Relaxed structures: HfTiN2

Films of HfTiN2 with (11-20) faces were cut to different thicknesses. Each has the bulk's composition, and bare surfaces. Indices refer to the conventional cell of the ordered crystal (R-3m). On the cubic axes of the simpler crystal in which Ti and Hf aren't told apart, (11-20) is of the type {110}. The in-plane lattice was held at the bulk's, and all atoms relaxed.

The (11-20) surface of HfTiN2 (R-3m), 4.6 Å film, relaxed in r2SCAN:
12
Lattice="5.3462 -0.0026 0 -1.8181 5.0886 0 0 0 16.0979" pbc="T T F"
Hf -0.909 2.544 6.526
N 0.934 1.284 6.556
N 2.595 3.802 6.556
Ti 2.673 -0.001 6.7
Hf 0 0 8.049
N 3.538 1.303 8.049
Ti 1.764 2.543 8.049
N -0.01 3.783 8.049
Ti 2.673 -0.001 9.398
N 0.934 1.284 9.542
N 2.595 3.802 9.542
Hf -0.909 2.544 9.572

The (11-20) surface of HfTiN2 (R-3m), 4.6 Å film, relaxed in PBEsol:
12
Lattice="5.3162 0.0001 0 -1.8053 5.0527 0 0 0 16.0979" pbc="T T F"
Hf -0.903 2.526 6.543
N 0.938 1.272 6.551
N 2.572 3.781 6.551
Ti 2.658 0 6.706
Hf 0 0 8.049
N 3.509 1.288 8.049
Ti 1.755 2.526 8.049
N 0.002 3.765 8.049
Ti 2.658 0 9.392
N 0.938 1.272 9.547
N 2.572 3.781 9.547
Hf -0.903 2.526 9.555

The (11-20) surface of HfTiN2 (R-3m), 6.2 Å film, relaxed in r2SCAN:
16
Lattice="5.3462 -0.0026 0 -1.8181 5.0886 0 0 0 17.6469" pbc="T T F"
Hf -0.909 2.544 6.54
N 0.932 1.284 6.564
N 2.596 3.802 6.564
Ti 2.673 -0.001 6.729
Hf 0 0 7.987
N 3.53 1.29 7.987
Ti 1.764 2.543 7.958
N -0.002 3.796 7.987
Ti 2.673 -0.001 9.689
N 0.907 1.251 9.659
Hf -0.909 2.544 9.66
N 2.621 3.835 9.659
Ti 1.764 2.543 10.918
Hf 0 0 11.106
N 3.505 1.257 11.082
N 0.023 3.829 11.082

The (11-20) surface of HfTiN2 (R-3m), 6.2 Å film, relaxed in PBEsol:
16
Lattice="5.3162 0.0001 0 -1.8053 5.0527 0 0 0 17.6469" pbc="T T F"
N 0.937 1.274 6.562
Hf -0.903 2.526 6.566
N 2.574 3.779 6.562
Ti 2.658 0 6.744
Hf 0 0 7.998
N 3.503 1.28 7.998
Ti 1.755 2.526 7.981
N 0.008 3.773 7.998
N 0.91 1.246 9.649
Hf -0.903 2.526 9.648
N 2.6 3.807 9.649
Ti 2.658 0 9.666
Ti 1.755 2.526 10.902
Hf 0 0 11.081
N 3.477 1.253 11.085
N 0.034 3.8 11.085

The (11-20) surface of HfTiN2 (R-3m), 7.7 Å film, relaxed in r2SCAN:
20
Lattice="5.3462 -0.0026 0 -1.8181 5.0886 0 0 0 19.1958" pbc="T T F"
Hf -0.909 2.544 6.523
N 0.924 1.29 6.561
N 2.604 3.796 6.561
Ti 2.673 -0.001 6.739
Ti 1.764 2.543 7.898
Hf 0 0 7.958
N 3.53 1.288 8.002
N -0.002 3.798 8.002
Ti 2.673 -0.001 9.598
N 0.928 1.272 9.598
Hf -0.909 2.544 9.598
N 2.6 3.814 9.598
Hf 0 0 11.238
N 3.53 1.288 11.194
N -0.002 3.798 11.194
Ti 1.764 2.543 11.297
Ti 2.673 -0.001 12.456
N 0.924 1.29 12.635
N 2.604 3.796 12.635
Hf -0.909 2.544 12.673

The (11-20) surface of HfTiN2 (R-3m), 7.7 Å film, relaxed in PBEsol:
20
Lattice="5.3162 0.0001 0 -1.8053 5.0527 0 0 0 19.1958" pbc="T T F"
N 0.929 1.277 6.563
Hf -0.903 2.526 6.56
N 2.582 3.776 6.563
Ti 2.658 0 6.759
Ti 1.755 2.526 7.919
Hf 0 0 7.977
N 3.5 1.276 8.018
N 0.011 3.777 8.018
Ti 2.658 0 9.598
N 0.934 1.27 9.598
Hf -0.903 2.526 9.598
N 2.577 3.783 9.598
Hf 0 0 11.219
N 3.5 1.276 11.178
N 0.011 3.777 11.178
Ti 1.755 2.526 11.277
Ti 2.658 0 12.437
N 0.929 1.277 12.633
Hf -0.903 2.526 12.636
N 2.582 3.776 12.633

The (11-20) surface of HfTiN2 (R-3m), 9.3 Å film, relaxed in r2SCAN:
24
Lattice="5.3462 -0.0026 0 -1.8181 5.0886 0 0 0 20.7448" pbc="T T F"
N 0.932 1.286 6.547
Hf -0.909 2.544 6.541
N 2.596 3.8 6.547
Ti 2.673 -0.001 6.71
Hf 0 0 7.946
Ti 1.764 2.543 7.923
N 3.531 1.286 8.011
N -0.003 3.8 8.011
Ti 2.673 -0.001 9.536
N 0.92 1.282 9.6
Hf -0.909 2.544 9.589
N 2.608 3.804 9.6
N 3.517 1.26 11.145
N 0.011 3.826 11.145
Hf 0 0 11.156
Ti 1.764 2.543 11.209
N 0.906 1.256 12.734
N 2.622 3.83 12.734
Ti 2.673 -0.001 12.822
Hf -0.909 2.544 12.798
Ti 1.764 2.543 14.035
Hf 0 0 14.204
N 3.505 1.256 14.198
N 0.023 3.83 14.198

The (11-20) surface of HfTiN2 (R-3m), 9.3 Å film, relaxed in PBEsol:
24
Lattice="5.3162 0.0001 0 -1.8053 5.0527 0 0 0 20.7448" pbc="T T F"
N 0.936 1.273 6.557
Hf -0.903 2.526 6.572
N 2.575 3.78 6.557
Ti 2.658 0 6.736
Hf 0 0 7.975
N 3.503 1.275 8.025
Ti 1.755 2.526 7.951
N 0.008 3.778 8.025
Ti 2.658 0 9.551
N 0.927 1.279 9.605
Hf -0.903 2.526 9.593
N 2.583 3.773 9.605
N 3.486 1.247 11.14
N 0.025 3.806 11.14
Hf 0 0 11.152
Ti 1.755 2.526 11.193
N 0.911 1.252 12.719
N 2.6 3.801 12.719
Ti 2.658 0 12.794
Hf -0.903 2.526 12.77
Ti 1.755 2.526 14.009
Hf 0 0 14.173
N 3.478 1.253 14.188
N 0.033 3.799 14.188
